Relaxed structures: GaSc2AlB2N6

A uniaxial stress strained GaSc2AlB2N6 along [100]. Positive strain is tensile. Indices refer to the conventional cell of the ordered crystal (Cm). The atoms and the rest of the lattice relaxed, so that the only stress is the imposed one.

GaSc2AlB2N6 (Cm), -2% uniaxial strain along [100], relaxed in PBE (VASP):
{"group": "Cm", "cell": {"a": 10.387, "b": 2.983, "c": 8.171, "beta": 99.18}, "sites": [["Al", "2a", 0.2949, 0, 0.8935], ["B", "2a", 0.036, 0, 0.3813], ["B", "2a", 0.1987, 0.5, 0.5882], ["Ga", "2a", 0.0986, 0.5, 0.0798], ["N", "2a", 0.025, 0.5, 0.2797], ["N", "2a", 0.1665, 0, 0.5052], ["N", "2a", 0.2187, 0.5, 0.7639], ["N", "2a", 0.2201, 0, 0.0849], ["N", "2a", 0.4186, 0.5, 0.4828], ["N", "2a", 0.4686, 0, 0.8768], ["Sc", "2a", 0.0239, 0, 0.7273], ["Sc", "2a", 0.3305, 0, 0.3367]]}

GaSc2AlB2N6 (Cm), -1% uniaxial strain along [100], relaxed in PBE (VASP):
{"group": "Cm", "cell": {"a": 10.493, "b": 2.98, "c": 8.142, "beta": 99.44}, "sites": [["Al", "2a", 0.2951, 0, 0.8939], ["B", "2a", 0.036, 0, 0.3803], ["B", "2a", 0.1975, 0.5, 0.5879], ["Ga", "2a", 0.0988, 0.5, 0.0801], ["N", "2a", 0.0237, 0.5, 0.2784], ["N", "2a", 0.1665, 0, 0.5037], ["N", "2a", 0.2182, 0.5, 0.7643], ["N", "2a", 0.2195, 0, 0.0852], ["N", "2a", 0.4204, 0.5, 0.4833], ["N", "2a", 0.4677, 0, 0.8769], ["Sc", "2a", 0.0245, 0, 0.7286], ["Sc", "2a", 0.332, 0, 0.3374]]}

GaSc2AlB2N6 (Cm), +1% uniaxial strain along [100], relaxed in PBE (VASP):
{"group": "Cm", "cell": {"a": 10.705, "b": 2.975, "c": 8.086, "beta": 99.91}, "sites": [["Al", "2a", 0.2955, 0, 0.8945], ["B", "2a", 0.0358, 0, 0.3786], ["B", "2a", 0.1953, 0.5, 0.5871], ["Ga", "2a", 0.0993, 0.5, 0.0808], ["N", "2a", 0.0215, 0.5, 0.2762], ["N", "2a", 0.1661, 0, 0.5011], ["N", "2a", 0.2179, 0.5, 0.7649], ["N", "2a", 0.2186, 0, 0.0858], ["N", "2a", 0.4236, 0.5, 0.4841], ["N", "2a", 0.4661, 0, 0.8772], ["Sc", "2a", 0.0255, 0, 0.7311], ["Sc", "2a", 0.3348, 0, 0.3386]]}

GaSc2AlB2N6 (Cm), +2% uniaxial strain along [100], relaxed in PBE (VASP):
{"group": "Cm", "cell": {"a": 10.811, "b": 2.973, "c": 8.06, "beta": 100.11}, "sites": [["Al", "2a", 0.2958, 0, 0.8947], ["B", "2a", 0.0356, 0, 0.3779], ["B", "2a", 0.1943, 0.5, 0.5868], ["Ga", "2a", 0.0996, 0.5, 0.0812], ["N", "2a", 0.0205, 0.5, 0.2752], ["N", "2a", 0.1657, 0, 0.4999], ["N", "2a", 0.2181, 0.5, 0.7652], ["N", "2a", 0.2181, 0, 0.086], ["N", "2a", 0.4249, 0.5, 0.4844], ["N", "2a", 0.4655, 0, 0.8773], ["Sc", "2a", 0.0258, 0, 0.7322], ["Sc", "2a", 0.336, 0, 0.3391]]}

GaSc2AlB2N6 (Cm), +2% uniaxial strain along [100], other dimensions held, relaxed in PBE (VASP):
{"group": "Cm", "cell": {"a": 10.811, "b": 2.978, "c": 8.118, "beta": 99.88}, "sites": [["Al", "2a", 0.295, 0, 0.8941], ["B", "2a", 0.0364, 0, 0.3786], ["B", "2a", 0.194, 0.5, 0.5875], ["Ga", "2a", 0.0996, 0.5, 0.0811], ["N", "2a", 0.0217, 0.5, 0.2759], ["N", "2a", 0.1656, 0, 0.5011], ["N", "2a", 0.2179, 0.5, 0.7648], ["N", "2a", 0.2184, 0, 0.0857], ["N", "2a", 0.4249, 0.5, 0.4836], ["N", "2a", 0.4654, 0, 0.8773], ["Sc", "2a", 0.0246, 0, 0.7316], ["Sc", "2a", 0.3366, 0, 0.3387]]}
